Relaxed structures: GaBi

In GaBi, every Bi atom was replaced by As or Sb. Each began in the structure of GaBi, and the atoms and the lattice relaxed within its symmetry.

GaBi (P2/m), unstable to distortion according to a learned potential, relaxed in PBEsol (GPAW):
{"group": "P2/m", "cell": {"a": 3.294, "b": 4.582, "c": 3.337, "beta": 90.25}, "sites": [["Bi", "1h", 0.5, 0.5, 0.5], ["Ga", "1a", 0, 0, 0]]}

GaAs (P2/m), unstable to distortion according to a learned potential, relaxed in PBEsol (GPAW):
{"group": "P2/m", "cell": {"a": 2.934, "b": 4.347, "c": 2.959, "beta": 104.84}, "sites": [["As", "1h", 0.5, 0.5, 0.5], ["Ga", "1a", 0, 0, 0]]}

GaAs (P2/m), unstable to distortion according to a learned potential, relaxed in r2SCAN (VASP):
{"group": "P2/m", "cell": {"a": 2.972, "b": 4.341, "c": 3.008, "beta": 105.35}, "sites": [["As", "1h", 0.5, 0.5, 0.5], ["Ga", "1a", 0, 0, 0]]}

GaAs (P2/m), unstable to distortion according to a learned potential, relaxed in mBEEF (VASP):
{"group": "P2/m", "cell": {"a": 2.936, "b": 4.337, "c": 2.961, "beta": 103.46}, "sites": [["As", "1h", 0.5, 0.5, 0.5], ["Ga", "1a", 0, 0, 0]]}

GaSb (P2/m), unstable to distortion according to a learned potential, relaxed in PBEsol (GPAW):
{"group": "P2/m", "cell": {"a": 3.173, "b": 4.494, "c": 3.215, "beta": 90.3}, "sites": [["Ga", "1a", 0, 0, 0], ["Sb", "1h", 0.5, 0.5, 0.5]]}

GaSb (P2/m), unstable to distortion according to a learned potential, relaxed in mBEEF (VASP):
{"group": "P2/m", "cell": {"a": 3.137, "b": 4.467, "c": 3.252, "beta": 96.89}, "sites": [["Ga", "1a", 0, 0, 0], ["Sb", "1h", 0.5, 0.5, 0.5]]}

GaSb (P2/m), held on the lattice of GaBi, relaxed in PBEsol (GPAW):
{"group": "P2/m", "cell": {"a": 3.294, "b": 4.578, "c": 3.338, "beta": 90.32}, "sites": [["Ga", "1a", 0, 0, 0], ["Sb", "1h", 0.5, 0.5, 0.5]]}
